Relaxed structures: ZrC

In ZrC, one C atom in 16 was replaced by N, O or P. All runs used one cell of 32 atoms, in which the atoms and the lattice relaxed.

N substituting for C in ZrC (Fm-3m), 1 in 16, relaxed in PBEsol (Quantum ESPRESSO):
{"group": "Im-3m", "cell": {"a": 9.323}, "sites": [["C", "6b", 0, 0, 0.5], ["C", "24h", 0, 0.2495, 0.2495], ["N", "2a", 0, 0, 0], ["Zr", "8c", 0.25, 0.25, 0.25], ["Zr", "12d", 0, 0.25, 0.5], ["Zr", "12e", 0, 0, 0.2499]]}

O substituting for C in ZrC (Fm-3m), 1 in 16, relaxed in PBEsol (Quantum ESPRESSO):
{"group": "Im-3m", "cell": {"a": 9.325}, "sites": [["C", "6b", 0, 0, 0.5], ["C", "24h", 0, 0.249, 0.249], ["O", "2a", 0, 0, 0], ["Zr", "8c", 0.25, 0.25, 0.25], ["Zr", "12d", 0, 0.25, 0.5], ["Zr", "12e", 0, 0, 0.254]]}

P substituting for C in ZrC (Fm-3m), 1 in 16, relaxed in PBEsol (Quantum ESPRESSO):
{"group": "Im-3m", "cell": {"a": 9.413}, "sites": [["C", "6b", 0, 0, 0.5], ["C", "24h", 0, 0.2509, 0.2509], ["P", "2a", 0, 0, 0], ["Zr", "8c", 0.25, 0.25, 0.25], ["Zr", "12d", 0, 0.25, 0.5], ["Zr", "12e", 0, 0, 0.2618]]}
